Crystal record: Gd2FeB4 (Ibam)

The starting structure is that of Dy2FeC4 (Ibam), with Dy replaced by Gd, and C replaced by B.

Method
VASP relaxed the atoms and the lattice in PBE+U, with PBE PAW potentials (B, Fe_pv, Gd), a 520 eV cutoff, Gaussian smearing of 0.1 eV, U = 6 eV on Gd f and 6×6×6 k-points along the computed cell's own vectors. The spins are collinear and spin–orbit coupling is left out, so no moment has an orbital part. An atom's moment is the part within a sphere round it, so the atoms' moments needn't add up to the cell's. In a test, such moments on V to Ni lay typically 0.2 to 0.4 μB from measured ordered moments. In a test, a search of spin orders like the one below ended with antiparallel spins for three in four known antiferromagnets, and with parallel ones for seven in eight ferromagnets.

Computing times, on virtual CPUs of a shared Intel Xeon server
Method | k-points | Work | Runs | Total CPU time
PBE+U (VASP) | 6×6×6 | 1 cell of 14 atoms, relaxed | 12 | 35 h
A total includes any relaxation, mostly from another method's geometry, and further runs for band edges, spin states, other properties or references, whose cells and meshes can differ.

A machine-learned potential finds that the relaxed structure, once disturbed, distorts and gains about 301 meV per atom or more. The PBE+U formation energy is against the pure elements, each relaxed by the same method, and has no fitted corrections. In a test on known compounds, such values lay typically 0.05 eV per atom from measured enthalpies, and over 0.18 in one case of ten.

Results
Property | Method and value
Net spin moment of the 14-atom cell | PBE+U gives 31.93 μB
Formation energy | PBE+U gives 0.062 eV/atom
Volume | PBE+U gives 15.54 Å³ per atom

In PBE+U the state given has parallel spins, and no gap or one of under 0.1 eV. Its spins started with sizes of 3 μB on Fe and 7 μB on Gd. The crystal was first relaxed from a start with the spin of Gd opposed to those of the 3d metals, and two other patterns of signs were then tried at that geometry. The lower lay 18 meV per atom of Fe or Gd below the first state, so it was relaxed in its turn and is the one given. The first had antiparallel spins that don't cancel, with a net moment of 25.31 μB for this cell. An order that wasn't tried may lie lower. The relaxation kept the symmetry of the atoms and their starting spins. Any distortions of under 0.02 Å were then averaged out.

As the formation energy is positive, the crystal is unstable against its elements in this method.

Structure
The crystal is orthorhombic, Ibam (No. 72), with a = 7.859 Å, b = 10.695 Å, c = 5.176 Å. These and the sites are of the conventional cell, and the computed one has 14 atoms.

Element | Site | Position | Spin moment in PBE+U (μB)
B | 8j | 0.3448, 0.1325, 0 | 0.08
B | 8j | 0.1524, 0.0889, 0 | −0.09
Fe | 4a | 0, 0, 1/4 | 1.37
Gd | 8j | 0.1804, 0.3632, 0 | 6.92